Relaxed structures: MgZr6N

One point defect at a time was put into MgZr6N: Mg-on-Zr antisite (12-fold site); Zr vacancy (14-fold site); Zr interstitial. The perfect cell has 24 atoms. Its lattice was held, and the atoms relaxed.

MgZr6N (P-1), relaxed in r2SCAN:
{"group": "P-1", "cell": {"a": 5.28, "b": 5.853, "c": 5.938, "alpha": 81.37, "beta": 67.4, "gamma": 89.65}, "sites": [["Mg", "1a", 0, 0, 0], ["N", "1h", 0.5, 0.5, 0.5], ["Zr", "2i", 0.0888, 0.6016, 0.7242], ["Zr", "2i", 0.3175, 0.1785, 0.4479], ["Zr", "2i", 0.4468, 0.6988, 0.1608]]}

MgZr6N (P-1), relaxed in PBEsol:
{"group": "P-1", "cell": {"a": 5.229, "b": 5.765, "c": 5.85, "alpha": 98.82, "beta": 111.85, "gamma": 90.21}, "sites": [["Mg", "1a", 0, 0, 0], ["N", "1h", 0.5, 0.5, 0.5], ["Zr", "2i", 0.0915, 0.5991, 0.2771], ["Zr", "2i", 0.3166, 0.1746, 0.5538], ["Zr", "2i", 0.448, 0.6986, 0.8406]]}

A neutral Mg-on-Zr antisite (12-fold site) in MgZr6N (P-1), 24-atom cell, relaxed in r2SCAN:
24
Lattice="-5.2784 5.8218 0.044 -3.0285 -4.9746 -5.4153 -2.2543 -6.7619 5.3979" pbc="T T T"
Zr -5.825 -3.35 -4.525
Zr -5.505 -0.601 -2.95
N -6.804 -2.439 -2.679
N -6.786 3.276 -2.672
Mg -2.635 -4.55 -2.41
Zr -7.934 -4.383 -2.414
Zr -5.109 -9.05 -1.471
Zr -5.234 -3.349 -1.46
Zr -5.177 2.47 -1.46
Zr -2.573 -1.698 -0.919
Zr -7.786 -1.595 -0.819
Mg -5.317 -5.951 0.091
Mg -5.205 -0.089 0.054
Zr -8.022 -4.278 0.853
Zr -2.655 -4.255 0.914
Zr -5.431 -8.6 1.459
Zr -5.434 -2.646 1.487
Zr -5.362 3.358 1.464
Zr -7.956 -1.486 2.44
Zr -2.722 -1.399 2.386
N -3.757 -3.362 2.706
Zr -4.814 -5.33 3.025
Zr -4.846 -2.527 4.555
Mg -2.332 -6.652 5.371

A neutral Mg-on-Zr antisite (12-fold site) in MgZr6N (P-1), 24-atom cell, relaxed in PBEsol:
24
Lattice="-5.2558 5.7599 -0.0149 -3.0123 -4.8644 -5.3595 -2.163 -6.67 5.351" pbc="T T T"
Zr -5.77 -3.241 -4.516
Zr -5.479 -0.521 -2.972
N -6.744 -2.357 -2.687
N -6.751 3.276 -2.703
Mg -2.619 -4.481 -2.373
Zr -7.843 -4.291 -2.412
Zr -5.042 -8.883 -1.465
Zr -5.177 -3.235 -1.488
Zr -5.156 2.469 -1.502
Zr -2.542 -1.658 -0.909
Zr -7.725 -1.532 -0.848
Mg -5.163 -0.061 0.021
Mg -5.248 -5.816 0.055
Zr -7.921 -4.182 0.809
Zr -2.605 -4.187 0.896
Zr -5.347 -2.613 1.441
Zr -5.315 3.294 1.413
Zr -5.305 -8.436 1.456
Zr -2.668 -1.362 2.339
Zr -7.824 -1.413 2.376
N -3.69 -3.309 2.667
Zr -4.73 -5.264 2.976
Zr -4.764 -2.483 4.48
Mg -2.238 -6.575 5.344

A neutral Zr vacancy (14-fold site) in MgZr6N (P-1), 24-atom cell, relaxed in r2SCAN:
23
Lattice="-5.2784 5.8218 0.044 -3.0285 -4.9746 -5.4153 -2.2543 -6.7619 5.3979" pbc="T T T"
Zr -5.565 -3.245 -4.364
Zr -5.794 -0.371 -2.976
Zr -2.88 -4.392 -2.673
N -6.577 -2.449 -2.546
Zr -7.536 -4.471 -2.231
Zr -5.159 -9.266 -1.47
Zr -5.469 2.536 -1.435
Zr -4.71 -2.7 -1.326
Zr -7.763 -1.637 -0.771
Mg -5.309 -5.618 -0.293
Mg -0.167 -0.271 -0.068
Mg -5.158 -0.018 0.234
Zr -8.13 -4.363 0.844
Zr -2.764 -4.434 0.91
Zr -5.344 -8.178 1.387
Zr -5.499 -2.841 1.468
Zr -5.371 3.043 1.692
Zr -2.732 -1.633 2.192
Zr -7.923 -1.543 2.396
N -3.9 -9.265 2.545
N -3.813 -3.529 2.736
Zr -4.969 -5.441 3.081
Zr -4.852 -2.586 4.503

A neutral Zr vacancy (14-fold site) in MgZr6N (P-1), 24-atom cell, relaxed in PBEsol:
23
Lattice="-5.2558 5.7599 -0.0149 -3.0123 -4.8644 -5.3595 -2.163 -6.67 5.351" pbc="T T T"
Zr -5.518 -3.145 -4.338
Zr -8.292 -1.836 -3.737
Zr -5.72 -0.293 -2.977
Zr -2.864 -4.322 -2.643
N -6.497 -2.354 -2.527
Zr -7.452 -4.353 -2.225
Zr -5.078 -9.077 -1.457
Zr -5.459 2.517 -1.472
Zr -4.64 -2.599 -1.333
Zr -7.675 -1.561 -0.792
Mg -5.243 -5.517 -0.336
Mg -0.27 -0.275 -0.075
Mg -5.08 0.001 0.22
Zr -8.074 -4.264 0.762
Zr -2.69 -4.368 0.882
Zr -5.223 -8.026 1.377
Zr -5.427 -2.84 1.425
Zr -2.692 -1.596 2.106
Zr -7.794 -1.489 2.338
N -3.811 -9.109 2.541
N -3.736 -3.471 2.688
Zr -4.865 -5.375 3.064
Zr -4.795 -2.537 4.422

A neutral Zr interstitial in MgZr6N (P-1), 24-atom cell, relaxed in r2SCAN:
25
Lattice="-5.2784 5.8218 0.044 -3.0285 -4.9746 -5.4153 -2.2543 -6.7619 5.3979" pbc="T T T"
Zr -5.763 -3.393 -4.425
Zr -5.775 -0.588 -2.889
N -6.766 -2.618 -2.653
N -1.646 -2.397 -2.622
Zr -7.947 -4.525 -2.334
Zr -2.641 -4.417 -2.348
Zr -5.182 2.572 -1.581
Zr -5.148 -9.072 -1.432
Zr -5.118 -3.448 -1.395
Zr -2.65 -1.65 -0.818
Zr -7.888 -7.428 -0.737
Mg -4.373 -6.292 -0.653
Zr -7.446 -1.864 -0.723
Mg -0.196 -0.079 0.04
Mg -5.253 0.046 0.112
Zr -8.547 -4.143 0.797
Zr -6.294 -5.362 0.894
Zr -2.807 -4.265 0.953
Zr -5.548 -8.327 1.513
Zr -5.483 -2.675 1.644
Zr -5.465 3.194 1.652
Zr -2.808 -1.421 2.31
Zr -8.038 -1.428 2.473
N -3.786 -3.338 2.836
Zr -4.762 -5.306 3.309

A neutral Zr interstitial in MgZr6N (P-1), 24-atom cell, relaxed in PBEsol:
25
Lattice="-5.2558 5.7599 -0.0149 -3.0123 -4.8644 -5.3595 -2.163 -6.67 5.351" pbc="T T T"
Zr -5.702 -3.291 -4.442
Zr -5.745 -0.516 -2.894
N -6.689 -2.551 -2.67
N -1.652 -2.321 -2.591
Zr -7.871 -4.441 -2.336
Zr -2.621 -4.335 -2.336
Zr -5.18 2.61 -1.612
Zr -5.094 -8.93 -1.411
Zr -5.059 -3.389 -1.432
Zr -2.65 -1.604 -0.79
Zr -7.768 -7.278 -0.75
Zr -7.322 -1.82 -0.734
Mg -4.279 -6.209 -0.637
Mg -0.192 -0.122 0.036
Mg -5.207 0.114 0.069
Zr -8.474 -4.036 0.744
Zr -6.221 -5.223 0.844
Zr -2.749 -4.189 0.94
Zr -5.442 -8.156 1.522
Zr -5.379 -2.594 1.597
Zr -5.399 3.134 1.606
Zr -2.719 -1.383 2.287
Zr -7.921 -1.348 2.385
N -3.718 -3.291 2.792
Zr -4.717 -5.239 3.23
